Relaxed structures: Pt2Pd2GeSi3

Biaxial strain was applied to Pt2Pd2GeSi3 in the (001) plane. Positive strain is tensile. Indices refer to the conventional cell of the ordered crystal (Pm). The atoms and the rest of the lattice relaxed, so that the only stress is the imposed one.

Pt2Pd2GeSi3 (Pm), -2% biaxial strain in the (001) plane, relaxed in PBEsol (VASP):
{"group": "Pm", "cell": {"a": 5.5, "b": 3.49, "c": 6.156, "beta": 90.09}, "sites": [["Ge", "1b", 0.8205, 0.5, 0.5795], ["Pd", "1a", 0.4971, 0, 0.6904], ["Pd", "1b", 0.4931, 0.5, 0.3047], ["Pt", "1a", 0.0094, 0, 0.8156], ["Pt", "1b", 0.9988, 0.5, 0.1909], ["Si", "1a", 0.1795, 0, 0.4203], ["Si", "1a", 0.6803, 0, 0.0746], ["Si", "1b", 0.3211, 0.5, 0.9241]]}

Pt2Pd2GeSi3 (Pm), -1% biaxial strain in the (001) plane, relaxed in PBEsol (VASP):
{"group": "Pm", "cell": {"a": 5.556, "b": 3.526, "c": 6.091, "beta": 90.06}, "sites": [["Ge", "1b", 0.8192, 0.5, 0.5818], ["Pd", "1a", 0.4966, 0, 0.6907], ["Pd", "1b", 0.4937, 0.5, 0.3037], ["Pt", "1a", 0.0096, 0, 0.8151], ["Pt", "1b", 0.9998, 0.5, 0.1913], ["Si", "1a", 0.1792, 0, 0.4189], ["Si", "1a", 0.6822, 0, 0.0767], ["Si", "1b", 0.3197, 0.5, 0.9217]]}

Pt2Pd2GeSi3 (Pm), +1% biaxial strain in the (001) plane, relaxed in PBEsol (VASP):
{"group": "Pm", "cell": {"a": 5.668, "b": 3.597, "c": 5.968, "beta": 90.0}, "sites": [["Ge", "1b", 0.817, 0.5, 0.5864], ["Pd", "1a", 0.495, 0, 0.6912], ["Pd", "1b", 0.4952, 0.5, 0.3013], ["Pt", "1a", 0.0099, 0, 0.8146], ["Pt", "1b", 0.002, 0.5, 0.1923], ["Si", "1a", 0.1782, 0, 0.4162], ["Si", "1a", 0.6861, 0, 0.0811], ["Si", "1b", 0.3166, 0.5, 0.9169]]}

Pt2Pd2GeSi3 (Pm), +2% biaxial strain in the (001) plane, relaxed in PBEsol (VASP):
{"group": "Pm", "cell": {"a": 5.724, "b": 3.632, "c": 5.908, "beta": 90.02}, "sites": [["Ge", "1b", 0.8161, 0.5, 0.4112], ["Pd", "1a", 0.4939, 0, 0.3088], ["Pd", "1b", 0.4964, 0.5, 0.7], ["Pt", "1a", 0.0099, 0, 0.1855], ["Pt", "1b", 0.0033, 0.5, 0.8071], ["Si", "1a", 0.1775, 0, 0.5851], ["Si", "1a", 0.688, 0, 0.9167], ["Si", "1b", 0.3149, 0.5, 0.0857]]}

Pt2Pd2GeSi3 (Pm), +2% biaxial strain in the (001) plane, other dimensions held, relaxed in PBEsol (VASP):
{"group": "Pm", "cell": {"a": 5.724, "b": 3.632, "c": 6.028, "beta": 90.03}, "sites": [["Ge", "1b", 0.8156, 0.5, 0.5869], ["Pd", "1a", 0.492, 0, 0.6925], ["Pd", "1b", 0.4982, 0.5, 0.2988], ["Pt", "1a", 0.008, 0, 0.8141], ["Pt", "1b", 0.0048, 0.5, 0.1938], ["Si", "1a", 0.179, 0, 0.416], ["Si", "1a", 0.6891, 0, 0.0812], ["Si", "1b", 0.3134, 0.5, 0.9167]]}
